Relaxed structures: Pb6S3SeTe2

Biaxial strain was applied to Pb6S3SeTe2 in the (001) plane. Positive strain is tensile. Indices refer to the conventional cell of the ordered crystal (P2/m). The atoms and the rest of the lattice relaxed, so that the only stress is the imposed one.

Pb6S3SeTe2 (P2/m), -1.5% biaxial strain in the (001) plane, relaxed in PBE:
{"group": "P2/m", "cell": {"a": 7.53, "b": 4.346, "c": 10.972, "beta": 90.05}, "sites": [["Pb", "1a", 0, 0, 0], ["Pb", "1e", 0.5, 0.5, 0], ["Pb", "2m", 0.3141, 0, 0.3331], ["Pb", "2n", 0.1495, 0.5, 0.6534], ["S", "1c", 0, 0, 0.5], ["S", "2n", 0.1665, 0.5, 0.1635], ["Se", "1h", 0.5, 0.5, 0.5], ["Te", "2m", 0.3329, 0, 0.8226]]}

Pb6S3SeTe2 (P2/m), +1.5% biaxial strain in the (001) plane, relaxed in PBE:
{"group": "P2/m", "cell": {"a": 7.76, "b": 4.478, "c": 10.638, "beta": 90.01}, "sites": [["Pb", "1a", 0, 0, 0], ["Pb", "1e", 0.5, 0.5, 0], ["Pb", "2m", 0.3159, 0, 0.6636], ["Pb", "2n", 0.1457, 0.5, 0.3439], ["S", "1c", 0, 0, 0.5], ["S", "2n", 0.1653, 0.5, 0.835], ["Se", "1h", 0.5, 0.5, 0.5], ["Te", "2m", 0.3331, 0, 0.1771]]}

Pb6S3SeTe2 (P2/m), +3% biaxial strain in the (001) plane, relaxed in PBE:
{"group": "P2/m", "cell": {"a": 7.874, "b": 4.544, "c": 10.469, "beta": 90.01}, "sites": [["Pb", "1a", 0, 0, 0], ["Pb", "1e", 0.5, 0.5, 0], ["Pb", "2m", 0.3169, 0, 0.6617], ["Pb", "2n", 0.143, 0.5, 0.3422], ["S", "1c", 0, 0, 0.5], ["S", "2n", 0.1643, 0.5, 0.8342], ["Se", "1h", 0.5, 0.5, 0.5], ["Te", "2m", 0.3331, 0, 0.177]]}

Pb6S3SeTe2 (P2/m), +3% biaxial strain in the (001) plane, other dimensions held, relaxed in PBE:
{"group": "P2/m", "cell": {"a": 7.874, "b": 4.544, "c": 10.807, "beta": 90.0}, "sites": [["Pb", "1a", 0, 0, 0], ["Pb", "1e", 0.5, 0.5, 0], ["Pb", "2m", 0.3175, 0, 0.338], ["Pb", "2n", 0.1435, 0.5, 0.6579], ["S", "1c", 0, 0, 0.5], ["S", "2n", 0.1641, 0.5, 0.1661], ["Se", "1h", 0.5, 0.5, 0.5], ["Te", "2m", 0.3331, 0, 0.8237]]}
